Relaxed structures: Au2CuSn

In Au2CuSn, a fraction x of the Cu atoms was replaced by Co. Every composition used one cell of 8 atoms with 2 of these sites, and the atoms and the lattice relaxed.

Au2CuSn (P4mm), relaxed in PBEsol (VASP):
{"group": "P4mm", "cell": {"a": 3.515, "c": 5.593}, "sites": [["Au", "1a", 0, 0, 0.2495], ["Au", "1b", 0.5, 0.5, 0.9799], ["Cu", "1a", 0, 0, 0.7717], ["Sn", "1b", 0.5, 0.5, 0.4989]]}

Au2CuSn (P4mm), relaxed in MS2 (VASP):
{"group": "P4mm", "cell": {"a": 3.503, "c": 5.569}, "sites": [["Au", "1a", 0, 0, 0.0213], ["Au", "1b", 0.5, 0.5, 0.7493], ["Cu", "1b", 0.5, 0.5, 0.2278], ["Sn", "1a", 0, 0, 0.5016]]}

Au2CuSn (P4mm), relaxed in LDA (SIESTA):
{"group": "P4mm", "cell": {"a": 3.442, "c": 5.739}, "sites": [["Au", "1a", 0, 0, 0.2433], ["Au", "1b", 0.5, 0.5, 0.9785], ["Cu", "1a", 0, 0, 0.7748], ["Sn", "1b", 0.5, 0.5, 0.5034]]}

Au4CoCuSn2 (I4mm), spin-polarized, unstable to distortion according to a learned potential, relaxed in MS2 (VASP):
{"group": "I4mm", "cell": {"a": 4.906, "c": 11.288}, "sites": [["Au", "2a", 0, 0, 0.3756], ["Au", "2a", 0, 0, 0.8753], ["Au", "4b", 0, 0.5, 0.0096], ["Co", "2a", 0, 0, 0.1183], ["Cu", "2a", 0, 0, 0.615], ["Sn", "4b", 0, 0.5, 0.2483]]}

Au4CoCuSn2 (I4mm), spin-polarized, unstable to distortion according to a learned potential, relaxed in LDA (SIESTA):
{"group": "I4mm", "cell": {"a": 4.735, "c": 11.9}, "sites": [["Au", "2a", 0, 0, 0.379], ["Au", "2a", 0, 0, 0.8827], ["Au", "4b", 0, 0.5, 0.0091], ["Co", "2a", 0, 0, 0.1299], ["Cu", "2a", 0, 0, 0.6093], ["Sn", "4b", 0, 0.5, 0.2405]]}

Au2CoSn (P4mm), spin-polarized, relaxed in PBEsol (VASP):
{"group": "P4mm", "cell": {"a": 3.311, "c": 6.006}, "sites": [["Au", "1a", 0, 0, 0.0143], ["Au", "1b", 0.5, 0.5, 0.7567], ["Co", "1b", 0.5, 0.5, 0.2583], ["Sn", "1a", 0, 0, 0.4707]]}

Au2CoSn (P4mm), spin-polarized, relaxed in LDA (SIESTA):
{"group": "P4mm", "cell": {"a": 3.234, "c": 6.208}, "sites": [["Au", "1a", 0, 0, 0.2418], ["Au", "1b", 0.5, 0.5, 0.9825], ["Co", "1a", 0, 0, 0.742], ["Sn", "1b", 0.5, 0.5, 0.5336]]}
